Crystal record: BaIrRhB2 (I-4m2)

The starting structure is a calculated one from the Alexandria database (agm005021000).

Method
Our DFT code relaxed the cell in r2SCAN, with our DFT code's soft PAW datasets, plane waves to 500 eV, Gaussian smearing of 0.1 eV. A copy was also relaxed with the hybrid HSE06 (our DFT code).

Computing times, on virtual CPUs of a shared AMD EPYC server
Method | k-points | One run
r2SCAN (our DFT code) | 9×9×9 | 54 s on 1 CPU
r2SCAN-L (VASP) | 9×9×9 | not given
LAK (VASP) | 9×9×9 | not given
HSE06 (our DFT code) | 7×7×7 | 67 s on 2 CPUs
PBEsol+DMFT (w2dynamics) | 10×10×10 | not given
One run is the wall time to compute the 5-atom cell from scratch, at fixed geometry with those k-points, plus any analysis of its bands, orbitals and charges, which differs between methods. DMFT's k-points and times are for primitive cells, which can have fewer atoms, and one run covers its bands and all the iterations of its loop.

The plasma energy is the unscreened one, from the bands' slopes on the Fermi surface, which was sampled on a fine grid of its own, and not on the k-mesh. It is not the plasmon's energy, which is shifted by transitions between bands. Among metals that have been measured, Drude fits to optical data mostly come within 10% of such values for simple and noble metals. They are up to about 40% lower for transition metals and their compounds, and lower still for strongly correlated ones. The mean over directions is a root mean square. Spin-orbit coupling can matter with Ir: in tests on metals with 5d elements, it lowered the plasma energy by 5% typically and 17% at most. The resistivity is only the part that phonons cause in a perfect, ordered crystal, by the Boltzmann equation with harmonic phonons and no thermal expansion. In tests, half of 74 compounds measured 1.1 to 2 times r2SCAN's value, or 1.2 to 2.1 times PBEsol's, in part from their defects. A quarter measured more, carbides often several times as much, and a few about a third less than was computed. Spin-orbit coupling is left out, and can matter with Ir: in tests with Ta, W, Re, Ir and Pt, leaving it out put the resistivity 4 to 36% low. The mean over directions is the inverse of the mean conductivity, and is near a polycrystal's value. HSE06 tends to make a metal's bands too wide and its moments too large, so a GGA is often nearer to measurement.

Structure
The crystal is tetragonal (I-4m2). Its primitive cell in POSCAR format:
BaIrRhB2
1.0
0 -3.9233 0
-3.9233 0 0
1.9617 -1.9617 -5.7268
B Rh Ba Ir
2 1 1 1
Direct
0.317 0.683 0.366
0.683 0.317 0.634
0.25 0.25 0.5
0 0 0
0.75 0.75 0.5

Properties
Formation energy (eV/atom): r2SCAN gives −0.603, HSE06 gives −0.638
Volume per atom (Å³): r2SCAN gives 17.63, HSE06 gives 17.52
Resistivity from phonons at 300 K (mean over directions), in μΩ cm: r2SCAN gives 33.2
Drude plasma energy (mean over directions), in eV: r2SCAN gives 2.74

It has no band gap in r2SCAN. It has none in HSE06 either. Dynamical mean-field theory (PBEsol+DMFT in w2dynamics; U = 4.5 eV and J = 0.67 eV on Rh d) describes the paramagnet at 600 K. Such results depend on U and J. The paramagnet is a Fermi liquid. It has a mass enhancement of 1.0 and no large unscreened d moment.

Stability
At 0 K, r2SCAN finds no imaginary vibration in a supercell of 320 atoms.